Mn4Se3S (P-43m)

This crystal was modelled from MgSe (F-43m) by replacing 25% of the Se by S in an ordered pattern, then replacing Mg by Mn.

Structure relaxed by PBEsol in the program VASP. Relaxed separately: the machine-learned potential SevenNet-0 and r2SCAN (GPAW).

Computing times, on virtual CPUs of a shared Intel Xeon server
Method | k-points | One run
PBEsol (VASP) | 7×7×7 | not given
r2SCAN (GPAW) | 7×7×7 | 2.1 min on 8 CPUs
HSE06 (VASP) | 6×6×6 | not given
SevenNet-0 | n/a | under 1 s on 1 CPU
PBEsol+DMFT (w2dynamics) | 8×8×8 | not given
One run is the wall time to compute the 8-atom cell from scratch, at fixed geometry with those k-points, plus any analysis of its bands, orbitals and charges, which differs between methods. HSE06 (VASP) takes its exact exchange from every second k-point along each axis. DMFT's k-points and times are for primitive cells, which can have fewer atoms, and one run covers its bands and all the iterations of its loop.

The formation energy's elemental references include antiferromagnetic fcc Mn and the S8 molecule. Bulk Mn4Se3S was computed with parallel spins. At its relaxed geometry under PBEsol, the lower of two antiparallel starts ends about 295 meV per magnetic atom lower, so the moment, gap and stability given are not the ground state's.

The crystal is cubic (P-43m). Its primitive cell in extended XYZ format, in Å:
8
Lattice="0 -5.7242 0 -5.7242 0 0 0 0 -5.7242" pbc="T T T"
Mn -0.05 -0.05 -0.05
Mn -2.813 -0.05 -2.813
Mn -0.05 -2.813 -2.813
Mn -2.813 -2.813 -0.05
S -1.431 -1.431 -1.431
Se -4.293 -1.431 -4.293
Se -1.431 -4.293 -4.293
Se -4.293 -4.293 -1.431

Property | PBEsol | SevenNet-0 | r2SCAN
Band gap (eV) | 0.00 | n/a | 0.69
Formation energy (eV/atom) | −0.217 | −0.397 | n/a
Spin moment per atom (μB) | 2.40 | n/a | 2.50
Volume per atom (Å³) | 23.44 | 25.41 | 25.14
Bulk modulus (GPa) | 37 | 55 | 58

It has no band gap in PBEsol, and the states at the Fermi level are mainly Mn d. In GPAW, PBEsol gives a formation energy of −0.172 eV/atom. GAM in the program VASP disagrees on the formation energy, giving −0.643 eV/atom. Dynamical mean-field theory (PBEsol+DMFT in w2dynamics; U = 6 eV and J = 0.76 eV on Mn d; a static U of 3 eV on S p and 3 eV on Se p) describes the paramagnet at 600 K. Such results depend on U and J, and a gap is typically 0.6 eV off. The paramagnet is an insulator, whose states are 42% Mn d just below the gap and 93% just above. It has a gap of about 1.1 eV and unscreened d moments of up to 4.4 μB.

At 0 K, PBEsol finds no imaginary vibration at the zone centre.